Monoclinic TiReMoS3Se3 from first principles

TiReMoS3Se3 was modelled from WMo2S3Se3 (Cm; itself made from MoS2 by substitution) by replacing W by Ti, then replacing 50% of the Mo by Re in an ordered pattern.

Our DFT code relaxed the cell in r2SCAN+D3(BJ), with our DFT code's soft PAW datasets, plane waves to 500 eV, Gaussian smearing of 0.1 eV. That geometry also served for the hybrid HSE06+D3(BJ) (our DFT code). A copy was also relaxed with rVV10 (VASP).

Computing times, on virtual CPUs of a shared AMD EPYC server
Method | k-points | One run
r2SCAN+D3(BJ) (our DFT code) | 9×9×9 | 2.4 min on 2 CPUs
r2SCAN+D3(BJ) (VASP) | 9×9×9 | not given
rVV10 (VASP) | 9×9×9 | not given
r2SCAN+rVV10 (our DFT code) | 9×9×9 | 2.1 min on 2 CPUs
v2-sregTM (VASP) | 9×9×9 | not given
HSE06+D3(BJ) (our DFT code) | 9×9×9 | 2.6 min on 16 CPUs
One run is the wall time to compute the 9-atom cell from scratch, at fixed geometry with those k-points, plus any analysis of its bands, orbitals and charges, which differs between methods.

The formation energy's elemental references include the S8 molecule. HSE06+D3(BJ) tends to make a metal's bands too wide and its moments too large, so a GGA is often nearer to measurement. The density of states is a broadened average over interpolated bands, and can be 20% or more from the value at the Fermi level itself.

{"space_group": "Cm (No. 8)", "abc_angstrom": [12.651, 3.26, 9.843], "angles": [90, 121.03, 90], "sites": [["S", "2a", 0.2202, 0, 0.193], ["S", "2a", 0.0028, 0, 0.2447], ["S", "2a", 0.882, 0, 0.5289], ["Se", "2a", 0.6587, 0, 0.5827], ["Se", "2a", 0.5639, 0, 0.8634], ["Se", "2a", 0.3337, 0, 0.9242], ["Re", "2a", 0.0045, 0, 0.0046], ["Mo", "2a", 0.3347, 0, 0.6693], ["Ti", "2a", 0.6634, 0, 0.3233]]}

Formation energy (eV/atom): r2SCAN+D3(BJ) gives −0.937, rVV10 gives −0.795
Volume per atom (Å³): r2SCAN+D3(BJ) gives 19.33, rVV10 gives 20.11
Density of states within 0.4 eV of E_F (states/eV per atom): r2SCAN+D3(BJ) gives 0.17, HSE06+D3(BJ) gives 0.12, rVV10 gives 0.20

It has no band gap in r2SCAN+D3(BJ), and the states at the Fermi level are mainly Ti d and Mo d. It has none in HSE06+D3(BJ) either.

Its r2SCAN+D3(BJ) energy of mixing from TiMo2S3Se3 and TiRe2S3Se3 in the Cm structure is −29 meV/atom.